Relaxed structures: NbW2MoS8

In NbW2MoS8, one W atom in 4 (site 2 of 2) was replaced by Fe, Ta or Bi. All runs used one cell of 24 atoms, in which the atoms and the lattice relaxed.

NbW2MoS8 (Pmm2), relaxed in rev-vdW-DF2 (VASP):
{"group": "Pmm2", "cell": {"a": 3.211, "b": 12.181, "c": 5.564}, "sites": [["Mo", "1a", 0, 0, 0.1646], ["Nb", "1c", 0.5, 0, 0.6695], ["S", "2g", 0, 0.1302, 0.8376], ["S", "2g", 0, 0.3719, 0.1665], ["S", "2h", 0.5, 0.128, 0.3289], ["S", "2h", 0.5, 0.3719, 0.6666], ["W", "1b", 0, 0.5, 0.8333], ["W", "1d", 0.5, 0.5, 0.3332]]}

Fe substituting for W (site 2 of 2) in NbW2MoS8 (Pmm2), 1 in 4, spin-polarized, relaxed in rev-vdW-DF2 (VASP):
{"group": "Amm2", "cell": {"a": 12.057, "b": 6.419, "c": 11.119}, "sites": [["Fe", "2b", 0.5, 0, 0.083], ["Mo", "2a", 0, 0, 0.418], ["Mo", "2a", 0, 0, 0.918], ["Nb", "4d", 0, 0.2499, 0.6657], ["S", "4c", 0.1312, 0, 0.0816], ["S", "4c", 0.1318, 0, 0.5816], ["S", "4c", 0.3701, 0, 0.4163], ["S", "4c", 0.3751, 0, 0.9213], ["S", "8f", 0.1294, 0.2498, 0.836], ["S", "8f", 0.3752, 0.2425, 0.1638], ["W", "2b", 0.5, 0, 0.5824], ["W", "4e", 0.5, 0.2492, 0.3332]]}

Ta substituting for W (site 2 of 2) in NbW2MoS8 (Pmm2), 1 in 4, relaxed in rev-vdW-DF2 (VASP):
{"group": "Amm2", "cell": {"a": 12.157, "b": 6.467, "c": 11.203}, "sites": [["Mo", "2a", 0, 0, 0.4173], ["Mo", "2a", 0, 0, 0.9175], ["Nb", "4d", 0, 0.2498, 0.1648], ["S", "4c", 0.1299, 0, 0.5807], ["S", "4c", 0.1299, 0, 0.0808], ["S", "4c", 0.3715, 0, 0.9148], ["S", "4c", 0.373, 0, 0.417], ["S", "8f", 0.1277, 0.25, 0.8354], ["S", "8f", 0.3715, 0.2467, 0.6681], ["Ta", "2b", 0.5, 0, 0.0837], ["W", "2b", 0.5, 0, 0.5842], ["W", "4e", 0.5, 0.2493, 0.8334]]}

Bi substituting for W (site 2 of 2) in NbW2MoS8 (Pmm2), 1 in 4, relaxed in rev-vdW-DF2 (VASP):
{"group": "Amm2", "cell": {"a": 12.014, "b": 6.636, "c": 11.501}, "sites": [["Bi", "2b", 0.5, 0, 0.0831], ["Mo", "2a", 0, 0, 0.4178], ["Mo", "2a", 0, 0, 0.9179], ["Nb", "4d", 0, 0.2498, 0.165], ["S", "4c", 0.1287, 0, 0.5806], ["S", "4c", 0.1292, 0, 0.0809], ["S", "4c", 0.3656, 0, 0.9], ["S", "4c", 0.3754, 0, 0.4168], ["S", "8f", 0.1264, 0.2499, 0.3359], ["S", "8f", 0.3658, 0.2254, 0.6751], ["W", "2b", 0.5, 0, 0.5883], ["W", "4e", 0.5, 0.243, 0.8311]]}
